Computed properties of Zr6InSi (Pm-3)

This crystal was built from Zr6InAl (Pm-3) by replacing Al by Si.

Method
We optimised the atoms and lattice with plane-wave r2SCAN in our DFT code, keeping the symmetry. For comparison we relaxed it with the hybrid HSE06 (our DFT code), PBEsol (our DFT code) and the machine-learned potential SevenNet-l3i5.

Computing times, on virtual CPUs of a shared AMD EPYC server
Method | k-points | One run
r2SCAN (our DFT code) | 7×7×7 | 41 s on 1 CPU
PBEsol (our DFT code) | 7×7×7 | 21 s on 1 CPU
rSCAN (VASP) | 7×7×7 | not given
HSE06 (our DFT code) | 6×6×6 | 67 s on 6 CPUs
SevenNet-l3i5 | n/a | under 1 s on 1 CPU
One run is the wall time to compute the 8-atom cell from scratch, at fixed geometry with those k-points, plus any analysis of its bands, orbitals and charges, which differs between methods.

HSE06 tends to make a metal's bands too wide and its moments too large, so a GGA is often nearer to measurement. The density of states is a broadened average over interpolated bands, and can be 20% or more from the value at the Fermi level itself.

Structure
Cubic, Pm-3 (No. 200), with a = 5.546 Å
Si 1b (1/2, 1/2, 1/2)
Zr 6f (0, 1/2, 0.254)
In 1a (0, 0, 0)

Stability
At 0 K, r2SCAN finds no imaginary vibration in a supercell of 64 atoms.

Properties
Formation energy (eV/atom): r2SCAN gives −0.307, HSE06 gives −0.268, PBEsol gives −0.324, SevenNet-l3i5 gives −0.315
Volume per atom (Å³): r2SCAN gives 21.33, HSE06 gives 21.21, PBEsol gives 20.55, SevenNet-l3i5 gives 21.04
Bulk modulus (GPa): PBEsol gives 111, SevenNet-l3i5 gives 107
Density of states at E_F (states/eV per atom): r2SCAN gives 1.24, HSE06 gives 1.09, PBEsol gives 1.33
Shear modulus (GPa): PBEsol gives 45, SevenNet-l3i5 gives 38
Debye temperature from elasticity (K): PBEsol gives 309, SevenNet-l3i5 gives 285
Highest phonon at Γ (cm⁻¹): PBEsol gives 236, SevenNet-l3i5 gives 235

It has no band gap in r2SCAN, and the states at the Fermi level are mainly Zr d. It has none in HSE06 either.